Monoclinic Ta2W4C5N from first principles

Ta2W4C5N was derived from TaW2N3 (Amm2; itself made from WN by substitution) by replacing 83.3% of the N by C in an ordered pattern.

How was it computed?
r2SCAN: meta-GGA DFT (VASP), gave the structure
PET-OMat-S: machine-learned potential, relaxed for itself

Computing times, on virtual CPUs of a shared Intel Xeon server
Method | k-points | One run
r2SCAN (VASP) | 8×8×4 | not given
r2SCAN (GPAW) | 8×8×4 | 7.1 min on 8 CPUs
PET-OMat-S | n/a | under 1 s on 1 CPU
One run is the wall time to compute the 12-atom cell from scratch, at fixed geometry with those k-points, plus any analysis of its bands, orbitals and charges, which differs between methods.

The formation energy's elemental references include diamond-cubic C. The density of states is a broadened average over interpolated bands, and can be 20% or more from the value at the Fermi level itself.

Where are the atoms?
The crystal is monoclinic (Cm). Its primitive cell in POSCAR format:
Ta2W4C5N
1.0
2.8532 2.9505 0.0002
-2.8532 2.9505 0.0002
0 -1.4747 7.642
C N Ta W
5 1 2 4
Direct
0.0514 0.0514 0.2132
0.5553 0.5553 0.2134
0.8919 0.8919 0.562
0.3892 0.3892 0.562
0.2222 0.2222 0.8891
0.7227 0.7227 0.8911
0.0829 0.5829 0.3318
0.5829 0.0829 0.3318
0.2499 0.7497 0.9995
0.7497 0.2499 0.9995
0.4161 0.9191 0.67
0.9191 0.4161 0.67

What is known of its stability?
At 0 K, PET-OMat-S finds no imaginary vibration in a supercell of 48 atoms. Its r2SCAN energy of mixing from TaW2N3 and TaW2C3 in the Amm2 structure is −63 meV/atom.

What does the calculation predict?
Property | Method and value
Formation energy (eV/atom) | r2SCAN gives −0.343, PET-OMat-S gives −0.302
Volume per atom (Å³) | r2SCAN gives 10.72, PET-OMat-S gives 10.82
Bulk modulus (GPa) | PET-OMat-S gives 351
Density of states within 0.4 eV of E_F (states/eV per atom) | r2SCAN gives 0.32

It has no band gap in r2SCAN, and the states at the Fermi level are mainly W d and Ta d.